Computed properties of NbZrCrN3 (I4mm)

NbZrCrN3 was built from HfZrCrN3 (I4mm; itself made from HfN by substitution) by replacing Hf by Nb.

How was it computed?
The geometry is from PBE (420 eV cutoff) under symmetry constraints. Values from the machine-learned potential SevenNet-0 follow a separate relaxation.

Computing times, on virtual CPUs of a shared Intel Xeon (Granite Rapids) server
Method | k-points | One run
PBE | 11×11×11 | 1.8 min on 2 CPUs
r2SCAN | 11×11×11 | 2.4 min on 2 CPUs
HSE06 | 6×6×6 | 6.2 min on 2 CPUs
SevenNet-0 | n/a | under 1 s on 1 CPU
One run is the wall time to compute the 6-atom cell from scratch, at fixed geometry with those k-points, plus any analysis of its bands, orbitals and charges, which differs between methods.

The density of states is a broadened average over interpolated bands, and can be 20% or more from the value at the Fermi level itself. Bulk NbZrCrN3 was computed with parallel spins. At its relaxed geometry under PBE, the lower of two antiparallel starts ends about 45 meV per magnetic atom lower, so the moment, gap and stability given are not the ground state's.

Where are the atoms?
The crystal is tetragonal (I4mm). Its primitive cell in extended XYZ format, in Å:
6
Lattice="0 -3.1445 0 -3.1445 0 0 1.5723 -1.5723 -6.5907" pbc="T T T"
N 0 -3.145 -2.19
N -1.572 -1.572 -4.361
N -1.572 -1.572 -0.047
Cr -1.572 -1.572 -2.116
Zr 0 -3.145 -4.3
Nb 0 -3.145 -0.167

What does the calculation predict?
Property | Method and value
Formation energy (eV/atom) | PBE gives −1.006, SevenNet-0 gives −0.991
Spin moment per atom (μB) | PBE gives 0.38
Volume per atom (Å³) | PBE gives 10.86, SevenNet-0 gives 10.73
Bulk modulus (GPa) | SevenNet-0 gives 271
Density of states at E_F (states/eV per atom) | PBE gives 0.39

It has no band gap in PBE, and the states at the Fermi level are mainly Cr d and Nb d.

What is known of its stability?
At 0 K, SevenNet-0 finds it unstable, with imaginary vibration in a supercell of 24 atoms (down to 80i cm⁻¹).